Relaxed structures: WVS4

In WVS4, one W atom in 4 was replaced by Nb, Sb or Ta. All runs used one cell of 24 atoms, in which the atoms and the lattice relaxed.

Nb substituting for W in WVS4 (P-6m2), 1 in 4, spin-polarized, relaxed in PBE+D3(BJ):
{"group": "P-6m2", "cell": {"a": 6.342, "c": 11.795}, "sites": [["Nb", "1b", 0, 0, 0.5], ["S", "2g", 0, 0, 0.1249], ["S", "2h", "1/3", "2/3", 0.3683], ["S", "6n", 0.0001, 0.5, 0.1249], ["S", "6n", 0.3381, 0.1691, 0.3662], ["V", "1c", "1/3", "2/3", 0], ["V", "3j", 0.3332, 0.1666, 0], ["W", "3k", 0.5009, 0.0019, 0.5]]}

Sb substituting for W in WVS4 (P-6m2), 1 in 4, spin-polarized, relaxed in PBE+D3(BJ):
{"group": "P-6m2", "cell": {"a": 6.459, "c": 11.724}, "sites": [["S", "2g", 0, 0, 0.1242], ["S", "2h", "1/3", "2/3", 0.369], ["S", "6n", 0.0002, 0.5001, 0.1241], ["S", "6n", 0.3544, 0.1772, 0.364], ["Sb", "1b", 0, 0, 0.5], ["V", "1c", "1/3", "2/3", 0], ["V", "3j", 0.3334, 0.1667, 0], ["W", "3k", 0.5014, 0.0027, 0.5]]}

Ta substituting for W in WVS4 (P-6m2), 1 in 4, spin-polarized, relaxed in PBE+D3(BJ):
{"group": "P-6m2", "cell": {"a": 6.342, "c": 11.81}, "sites": [["S", "2g", 0, 0, 0.1248], ["S", "2h", "1/3", "2/3", 0.3681], ["S", "6n", 0.0001, 0.5, 0.1248], ["S", "6n", 0.3376, 0.1688, 0.3664], ["Ta", "1b", 0, 0, 0.5], ["V", "1c", "1/3", "2/3", 0], ["V", "3j", 0.3333, 0.1666, 0], ["W", "3k", 0.5005, 0.0009, 0.5]]}
